Relaxed structures: LiO

In LiO, one Li atom in 36 (site 1 of 2) was replaced by Co or Zn. All runs used one cell of 72 atoms, in which the atoms and the lattice relaxed.

Co substituting for Li (site 1 of 2) in LiO (P63/mmc), 1 in 36, spin-polarized, relaxed in HSE06:
{"group": "R-3m", "cell": {"a": 9.364, "c": 22.893}, "sites": [["Co", "3a", 0, 0, 0], ["Li", "3b", 0, 0, 0.5], ["Li", "6c", 0, 0, 0.167], ["Li", "6c", 0, 0, 0.3333], ["Li", "18f", 0, 0.3338, 0], ["Li", "18g", 0, 0.3329, 0.5], ["Li", "18h", 0.1106, 0.2211, 0.5831], ["Li", "18h", 0.1107, 0.5554, 0.5828], ["Li", "18h", 0.111, 0.5555, 0.9167], ["O", "18h", 0.1079, 0.5539, 0.7176], ["O", "18h", 0.1108, 0.5554, 0.7836], ["O", "18h", 0.111, 0.5555, 0.3838], ["O", "18h", 0.1111, 0.2221, 0.3839], ["O", "18h", 0.1111, 0.2221, 0.4493], ["O", "18h", 0.1111, 0.2221, 0.7825]]}

Co substituting for Li (site 1 of 2) in LiO (P63/mmc), 1 in 36, spin-polarized, relaxed in PBEsol:
{"group": "R-3m", "cell": {"a": 9.342, "c": 22.812}, "sites": [["Co", "3a", 0, 0, 0], ["Li", "3b", 0, 0, 0.5], ["Li", "6c", 0, 0, 0.1668], ["Li", "6c", 0, 0, 0.3336], ["Li", "18f", 0, 0.3325, 0], ["Li", "18g", 0, 0.3333, 0.5], ["Li", "18h", 0.1087, 0.5544, 0.2495], ["Li", "18h", 0.11, 0.555, 0.5816], ["Li", "18h", 0.1111, 0.2221, 0.2498], ["O", "18h", 0.1064, 0.2127, 0.0467], ["O", "18h", 0.1107, 0.5553, 0.3832], ["O", "18h", 0.1108, 0.2216, 0.45], ["O", "18h", 0.1108, 0.2216, 0.7833], ["O", "18h", 0.111, 0.2219, 0.3833], ["O", "18h", 0.111, 0.222, 0.118]]}

Co substituting for Li (site 1 of 2) in LiO (P63/mmc), 1 in 36, spin-polarized, relaxed in r2SCAN:
{"group": "R-3m", "cell": {"a": 9.326, "c": 22.887}, "sites": [["Co", "3a", 0, 0, 0], ["Li", "3b", 0, 0, 0.5], ["Li", "6c", 0, 0, 0.167], ["Li", "6c", 0, 0, 0.3335], ["Li", "18f", 0, 0.3334, 0], ["Li", "18g", 0, 0.3328, 0.5], ["Li", "18h", 0.1099, 0.555, 0.582], ["Li", "18h", 0.11, 0.555, 0.2498], ["Li", "18h", 0.1111, 0.2222, 0.2499], ["O", "18h", 0.1095, 0.2189, 0.0483], ["O", "18h", 0.1109, 0.2217, 0.7833], ["O", "18h", 0.1109, 0.5554, 0.3832], ["O", "18h", 0.1109, 0.2219, 0.45], ["O", "18h", 0.111, 0.222, 0.3832], ["O", "18h", 0.1111, 0.2221, 0.1179]]}

Co substituting for Li (site 1 of 2) in LiO (P63/mmc), 1 in 36, spin-polarized, relaxed in r2SCAN+rVV10:
{"group": "R-3m", "cell": {"a": 9.293, "c": 22.791}, "sites": [["Co", "3a", 0, 0, 0], ["Li", "3b", 0, 0, 0.5], ["Li", "6c", 0, 0, 0.1671], ["Li", "6c", 0, 0, 0.3335], ["Li", "18f", 0, 0.3335, 0], ["Li", "18g", 0, 0.3328, 0.5], ["Li", "18h", 0.1099, 0.555, 0.5819], ["Li", "18h", 0.11, 0.555, 0.2498], ["Li", "18h", 0.1111, 0.5556, 0.9166], ["O", "18h", 0.1095, 0.219, 0.0482], ["O", "18h", 0.1108, 0.5554, 0.383], ["O", "18h", 0.1109, 0.2217, 0.7834], ["O", "18h", 0.1109, 0.2219, 0.4501], ["O", "18h", 0.111, 0.222, 0.3831], ["O", "18h", 0.1111, 0.2222, 0.1181]]}

Zn substituting for Li (site 1 of 2) in LiO (P63/mmc), 1 in 36, spin-polarized, relaxed in HSE06:
{"group": "R-3m", "cell": {"a": 9.359, "c": 23.107}, "sites": [["Li", "3b", 0, 0, 0.5], ["Li", "6c", 0, 0, 0.1683], ["Li", "6c", 0, 0, 0.3335], ["Li", "18f", 0, 0.3356, 0], ["Li", "18g", 0, 0.3314, 0.5], ["Li", "18h", 0.109, 0.5545, 0.5804], ["Li", "18h", 0.1103, 0.5551, 0.2496], ["Li", "18h", 0.1111, 0.5556, 0.9165], ["O", "18h", 0.1096, 0.2192, 0.051], ["O", "18h", 0.1102, 0.5551, 0.7858], ["O", "18h", 0.1106, 0.2213, 0.7819], ["O", "18h", 0.1107, 0.5554, 0.3837], ["O", "18h", 0.1108, 0.2216, 0.4489], ["O", "18h", 0.1109, 0.2217, 0.384], ["Zn", "3a", 0, 0, 0]]}

Zn substituting for Li (site 1 of 2) in LiO (P63/mmc), 1 in 36, spin-polarized, relaxed in PBEsol:
{"group": "R-3m", "cell": {"a": 9.368, "c": 22.926}, "sites": [["Li", "3b", 0, 0, 0.5], ["Li", "6c", 0, 0, 0.1678], ["Li", "6c", 0, 0, 0.3335], ["Li", "18f", 0, 0.3353, 0], ["Li", "18g", 0, 0.3319, 0.5], ["Li", "18h", 0.1091, 0.5546, 0.5805], ["Li", "18h", 0.1097, 0.5549, 0.2496], ["Li", "18h", 0.1111, 0.2221, 0.2497], ["O", "18h", 0.1096, 0.2192, 0.0488], ["O", "18h", 0.1106, 0.5553, 0.3831], ["O", "18h", 0.1106, 0.2212, 0.7831], ["O", "18h", 0.1109, 0.2217, 0.4498], ["O", "18h", 0.1109, 0.2217, 0.3833], ["O", "18h", 0.111, 0.5555, 0.7862], ["Zn", "3a", 0, 0, 0]]}

Zn substituting for Li (site 1 of 2) in LiO (P63/mmc), 1 in 36, spin-polarized, relaxed in r2SCAN:
{"group": "R-3m", "cell": {"a": 9.333, "c": 23.034}, "sites": [["Li", "3b", 0, 0, 0.5], ["Li", "6c", 0, 0, 0.168], ["Li", "6c", 0, 0, 0.3335], ["Li", "18f", 0, 0.3352, 0], ["Li", "18g", 0, 0.3318, 0.5], ["Li", "18h", 0.1091, 0.5545, 0.5805], ["Li", "18h", 0.1096, 0.5548, 0.2496], ["Li", "18h", 0.1111, 0.2222, 0.2498], ["O", "18h", 0.1095, 0.2189, 0.0489], ["O", "18h", 0.1106, 0.2212, 0.783], ["O", "18h", 0.1106, 0.5553, 0.3831], ["O", "18h", 0.1109, 0.2217, 0.4497], ["O", "18h", 0.1109, 0.2217, 0.3833], ["O", "18h", 0.111, 0.5555, 0.7863], ["Zn", "3a", 0, 0, 0]]}

Zn substituting for Li (site 1 of 2) in LiO (P63/mmc), 1 in 36, spin-polarized, relaxed in r2SCAN+rVV10:
{"group": "R-3m", "cell": {"a": 9.301, "c": 22.936}, "sites": [["Li", "3b", 0, 0, 0.5], ["Li", "6c", 0, 0, 0.1681], ["Li", "6c", 0, 0, 0.3336], ["Li", "18f", 0, 0.3353, 0], ["Li", "18g", 0, 0.3318, 0.5], ["Li", "18h", 0.1092, 0.5546, 0.5804], ["Li", "18h", 0.1096, 0.5548, 0.2496], ["Li", "18h", 0.1111, 0.5555, 0.9165], ["O", "18h", 0.1096, 0.2192, 0.0488], ["O", "18h", 0.1105, 0.5553, 0.383], ["O", "18h", 0.1106, 0.2212, 0.7831], ["O", "18h", 0.1108, 0.2217, 0.3831], ["O", "18h", 0.1109, 0.2217, 0.4498], ["O", "18h", 0.111, 0.5555, 0.7866], ["Zn", "3a", 0, 0, 0]]}
